Relaxed structures: MoTa2VO8

Biaxial strain was applied to MoTa2VO8 in the (001) plane. Positive strain is tensile. Indices refer to the conventional cell of the ordered crystal (Cm). The atoms and the rest of the lattice relaxed, so that the only stress is the imposed one.

MoTa2VO8 (Cm), -1% biaxial strain in the (001) plane, spin-polarized, relaxed in PBE:
{"group": "Cm", "cell": {"a": 12.145, "b": 3.971, "c": 6.783, "beta": 106.31}, "sites": [["Mo", "2a", 0.2997, 0, 0.7365], ["O", "2a", 0.0672, 0.5, 0.3784], ["O", "2a", 0.1197, 0, 0.7017], ["O", "2a", 0.1381, 0.5, 0.0001], ["O", "2a", 0.2286, 0, 0.3344], ["O", "2a", 0.2667, 0.5, 0.6324], ["O", "2a", 0.3588, 0, 0.0069], ["O", "2a", 0.3695, 0.5, 0.3048], ["O", "2a", 0.4408, 0, 0.6256], ["Ta", "2a", 0.1071, 0.5, 0.6977], ["Ta", "2a", 0.2062, 0.5, 0.2817], ["V", "2a", 0.3975, 0, 0.2997]]}

MoTa2VO8 (Cm), -0.5% biaxial strain in the (001) plane, spin-polarized, relaxed in PBE:
{"group": "Cm", "cell": {"a": 12.206, "b": 3.991, "c": 6.756, "beta": 106.41}, "sites": [["Mo", "2a", 0.299, 0, 0.7343], ["O", "2a", 0.0669, 0.5, 0.3765], ["O", "2a", 0.1199, 0, 0.6999], ["O", "2a", 0.1394, 0.5, 0.0005], ["O", "2a", 0.2293, 0, 0.3359], ["O", "2a", 0.2659, 0.5, 0.6332], ["O", "2a", 0.3578, 0, 0.0061], ["O", "2a", 0.3693, 0.5, 0.3056], ["O", "2a", 0.4413, 0, 0.6273], ["Ta", "2a", 0.1064, 0.5, 0.6972], ["Ta", "2a", 0.2072, 0.5, 0.2839], ["V", "2a", 0.3975, 0, 0.2995]]}

MoTa2VO8 (Cm), +0.5% biaxial strain in the (001) plane, spin-polarized, relaxed in PBE:
{"group": "Cm", "cell": {"a": 12.329, "b": 4.031, "c": 6.701, "beta": 106.59}, "sites": [["Mo", "2a", 0.2976, 0, 0.7294], ["O", "2a", 0.0665, 0.5, 0.373], ["O", "2a", 0.1204, 0, 0.6972], ["O", "2a", 0.1421, 0.5, 0.0012], ["O", "2a", 0.2309, 0, 0.3382], ["O", "2a", 0.2644, 0.5, 0.6361], ["O", "2a", 0.356, 0, 0.0045], ["O", "2a", 0.3691, 0.5, 0.3075], ["O", "2a", 0.442, 0, 0.6304], ["Ta", "2a", 0.1046, 0.5, 0.6959], ["Ta", "2a", 0.209, 0.5, 0.2883], ["V", "2a", 0.3974, 0, 0.2985]]}

MoTa2VO8 (Cm), +1% biaxial strain in the (001) plane, spin-polarized, relaxed in PBE:
{"group": "Cm", "cell": {"a": 12.39, "b": 4.051, "c": 6.653, "beta": 106.66}, "sites": [["Mo", "2a", 0.2958, 0, 0.7233], ["O", "2a", 0.0665, 0.5, 0.3704], ["O", "2a", 0.1202, 0, 0.6968], ["O", "2a", 0.1444, 0.5, 0.0014], ["O", "2a", 0.2324, 0, 0.3383], ["O", "2a", 0.2644, 0.5, 0.6418], ["O", "2a", 0.3544, 0, 0.0027], ["O", "2a", 0.3702, 0.5, 0.3105], ["O", "2a", 0.4417, 0, 0.6323], ["Ta", "2a", 0.1022, 0.5, 0.6957], ["Ta", "2a", 0.2108, 0.5, 0.2919], ["V", "2a", 0.3971, 0, 0.2948]]}

MoTa2VO8 (Cm), +1% biaxial strain in the (001) plane, other dimensions held, spin-polarized, relaxed in PBE:
{"group": "Cm", "cell": {"a": 12.39, "b": 4.051, "c": 6.735, "beta": 106.67}, "sites": [["Mo", "2a", 0.2984, 0, 0.7296], ["O", "2a", 0.0667, 0.5, 0.3741], ["O", "2a", 0.122, 0, 0.6965], ["O", "2a", 0.1424, 0.5, 0.0012], ["O", "2a", 0.2308, 0, 0.3368], ["O", "2a", 0.2635, 0.5, 0.6367], ["O", "2a", 0.356, 0, 0.0036], ["O", "2a", 0.3676, 0.5, 0.3077], ["O", "2a", 0.4428, 0, 0.631], ["Ta", "2a", 0.1044, 0.5, 0.6963], ["Ta", "2a", 0.2084, 0.5, 0.2883], ["V", "2a", 0.397, 0, 0.2981]]}
